Crystal record: TaWMo2Se8 (Imm2)

The starting structure is that of WSe2 (P6_3/mmc), with 1/2 of the W replaced by Mo and 1/4 of the W replaced by Ta in one ordered arrangement.

Method
We optimised the atoms and lattice with plane-wave r2SCAN+D3(BJ) in VASP, keeping the symmetry. For comparison we relaxed it with rev-vdW-DF2 (VASP).

Computing times, on virtual CPUs of a shared Intel Xeon server
Method | k-points | One run
r2SCAN+D3(BJ) (VASP) | 9×9×9 | 3.5 min on 16 CPUs
rev-vdW-DF2 (VASP) | 9×9×9 | 2.5 min on 16 CPUs
TM (VASP) | 9×9×9 | 3.8 min on 12 CPUs
One run is the wall time to compute the 12-atom cell from scratch, at fixed geometry with those k-points, plus any analysis of its bands, orbitals and charges, which differs between methods.

The density of states is a broadened average over interpolated bands, and can be 20% or more from the value at the Fermi level itself.

Structure
The crystal is orthorhombic (Imm2). Its primitive cell in extended XYZ format, in Å:
12
Lattice="-3.3437 0 0 0 0 -5.7892 1.6719 -12.9293 -2.8946" pbc="T T T"
Se 0 -8.107 -1.93
Se 0 -1.703 -3.847
Se 0 -4.822 -1.93
Se -1.672 -11.226 -6.741
Se -1.672 -8.108 -4.824
Se -1.672 -1.638 -0.98
Se -1.672 -4.822 -4.824
Se 0 -11.291 -3.875
Mo 0 -6.465 -3.86
Mo -1.672 -6.464 -6.754
Ta -1.672 0 -4.772
W 0 0 -1.976

Properties
Property | r2SCAN+D3(BJ) | rev-vdW-DF2
Formation energy (eV/atom) | −0.752 | −0.674
Volume per atom (Å³) | 20.86 | 20.86
Density of states within 0.4 eV of E_F (states/eV per atom) | 0.25 | 0.30

It has no band gap in r2SCAN+D3(BJ), and the states at the Fermi level are mainly W d, Ta d and Se p. The tight-binding model GFN1-xTB disagrees on the volume per atom, giving 19.12 Å³.